Relaxed structures: InAlO3

In InAlO3, every In atom was replaced by Sc, Ga, Y or Lu. Each began in the structure of InAlO3, and the atoms and the lattice relaxed within its symmetry.

ScAlO3 (Cm), relaxed in PBE (VASP):
{"group": "Cm", "cell": {"a": 11.96, "b": 3.13, "c": 5.8, "beta": 95.03}, "sites": [["Al", "2a", 0.1035, 0, 0.8274], ["Al", "2a", 0.1515, 0.5, 0.3424], ["O", "2a", 0.0226, 0.5, 0.8216], ["O", "2a", 0.134, 0, 0.1338], ["O", "2a", 0.1678, 0, 0.5665], ["O", "2a", 0.3077, 0.5, 0.3648], ["O", "2a", 0.3348, 0.5, 0.8425], ["O", "2a", 0.4906, 0, 0.3422], ["Sc", "2a", 0.3561, 0, 0.6137], ["Sc", "2a", 0.4313, 0.5, 0.1451]]}

LuAlO3 (Cm), relaxed in PBE (VASP):
{"group": "Cm", "cell": {"a": 11.88, "b": 3.198, "c": 5.977, "beta": 93.6}, "sites": [["Al", "2a", 0.3497, 0, 0.656], ["Al", "2a", 0.3851, 0.5, 0.1643], ["Lu", "2a", 0.066, 0, 0.8687], ["Lu", "2a", 0.1427, 0.5, 0.3924], ["O", "2a", 0.0084, 0.5, 0.6553], ["O", "2a", 0.1778, 0, 0.1608], ["O", "2a", 0.195, 0, 0.639], ["O", "2a", 0.3373, 0.5, 0.4375], ["O", "2a", 0.3642, 0.5, 0.8642], ["O", "2a", 0.4738, 0, 0.1618]]}

LuAlO3 (Cm), held on the lattice of InAlO3, relaxed in PBE (VASP):
{"group": "Cm", "cell": {"a": 12.305, "b": 3.179, "c": 5.968, "beta": 96.87}, "sites": [["Al", "2a", 0.3492, 0, 0.6541], ["Al", "2a", 0.3931, 0.5, 0.1703], ["Lu", "2a", 0.0663, 0, 0.858], ["Lu", "2a", 0.1435, 0.5, 0.3911], ["O", "2a", 0.0063, 0.5, 0.6499], ["O", "2a", 0.1682, 0, 0.1625], ["O", "2a", 0.1968, 0, 0.644], ["O", "2a", 0.3342, 0.5, 0.4303], ["O", "2a", 0.3695, 0.5, 0.8637], ["O", "2a", 0.473, 0, 0.176]]}
